Relaxed structures: CdIn2Te4

In CdIn2Te4, one Cd atom in 5 was replaced by Ga or Sb. All runs used one cell of 35 atoms, in which the atoms and the lattice relaxed.

CdIn2Te4 (I-4), relaxed in r2SCAN+D3(BJ)-ATM:
{"group": "I-4", "cell": {"a": 6.311, "c": 12.506}, "sites": [["Cd", "2a", 0, 0, 0], ["In", "2b", 0, 0, 0.5], ["In", "2d", 0, 0.5, 0.75], ["Te", "8g", 0.2249, 0.2705, 0.3629]]}

Ga substituting for Cd in CdIn2Te4 (I-4), 1 in 5, relaxed in r2SCAN:
{"group": "I-4", "cell": {"a": 14.171, "c": 12.616}, "sites": [["Cd", "8g", 0.0982, 0.3015, 0.5015], ["Ga", "2a", 0, 0, 0], ["In", "2b", 0, 0, 0.5], ["In", "2c", 0, 0.5, 0.25], ["In", "8g", 0.1017, 0.2993, 0.0026], ["In", "8g", 0.1023, 0.8024, 0.7491], ["Te", "8g", 0.0352, 0.1543, 0.3644], ["Te", "8g", 0.0497, 0.638, 0.6389], ["Te", "8g", 0.0535, 0.6626, 0.1366], ["Te", "8g", 0.0583, 0.1399, 0.8696], ["Te", "8g", 0.2364, 0.7559, 0.3609]]}

Ga substituting for Cd in CdIn2Te4 (I-4), 1 in 5, relaxed in PBEsol:
{"group": "I-4", "cell": {"a": 13.892, "c": 12.454}, "sites": [["Cd", "8g", 0.0979, 0.3014, 0.5007], ["Ga", "2a", 0, 0, 0], ["In", "2b", 0, 0, 0.5], ["In", "2c", 0, 0.5, 0.25], ["In", "8g", 0.1023, 0.8021, 0.7494], ["In", "8g", 0.1026, 0.3006, 0.003], ["Te", "8g", 0.0297, 0.1564, 0.3612], ["Te", "8g", 0.0468, 0.6322, 0.6418], ["Te", "8g", 0.0553, 0.6679, 0.139], ["Te", "8g", 0.0639, 0.1385, 0.8685], ["Te", "8g", 0.231, 0.7592, 0.3585]]}

Sb substituting for Cd in CdIn2Te4 (I-4), 1 in 5, relaxed in r2SCAN:
{"group": "I-4", "cell": {"a": 14.231, "c": 12.732}, "sites": [["Cd", "8g", 0.0998, 0.301, 0.4991], ["In", "2b", 0, 0, 0.5], ["In", "2c", 0, 0.5, 0.25], ["In", "8g", 0.0997, 0.3021, 0.003], ["In", "8g", 0.1026, 0.7972, 0.7445], ["Sb", "2a", 0, 0, 0], ["Te", "8g", 0.0367, 0.153, 0.365], ["Te", "8g", 0.0464, 0.6335, 0.6339], ["Te", "8g", 0.0534, 0.6639, 0.1377], ["Te", "8g", 0.0658, 0.1545, 0.8558], ["Te", "8g", 0.2371, 0.754, 0.3647]]}

Sb substituting for Cd in CdIn2Te4 (I-4), 1 in 5, relaxed in PBEsol:
{"group": "I-4", "cell": {"a": 13.901, "c": 12.548}, "sites": [["Cd", "8g", 0.0994, 0.3011, 0.4996], ["In", "2b", 0, 0, 0.5], ["In", "2c", 0, 0.5, 0.25], ["In", "8g", 0.1004, 0.3025, 0.0032], ["In", "8g", 0.1035, 0.7981, 0.7445], ["Sb", "2a", 0, 0, 0], ["Te", "8g", 0.0293, 0.1563, 0.3621], ["Te", "8g", 0.0439, 0.6275, 0.6378], ["Te", "8g", 0.0562, 0.67, 0.14], ["Te", "8g", 0.0725, 0.1519, 0.8532], ["Te", "8g", 0.2296, 0.7578, 0.3608]]}

Sb substituting for Cd in CdIn2Te4 (I-4), 1 in 5, relaxed in r2SCAN+D3(BJ)-ATM:
{"group": "I-4", "cell": {"a": 14.106, "c": 12.664}, "sites": [["Cd", "8g", 0.0996, 0.3012, 0.4993], ["In", "2b", 0, 0, 0.5], ["In", "2c", 0, 0.5, 0.25], ["In", "8g", 0.0994, 0.3015, 0.0027], ["In", "8g", 0.1029, 0.7973, 0.7441], ["Sb", "2a", 0, 0, 0], ["Te", "8g", 0.0349, 0.1538, 0.3643], ["Te", "8g", 0.0461, 0.6317, 0.6349], ["Te", "8g", 0.0541, 0.6657, 0.1386], ["Te", "8g", 0.0674, 0.1537, 0.8542], ["Te", "8g", 0.2355, 0.7545, 0.3639]]}
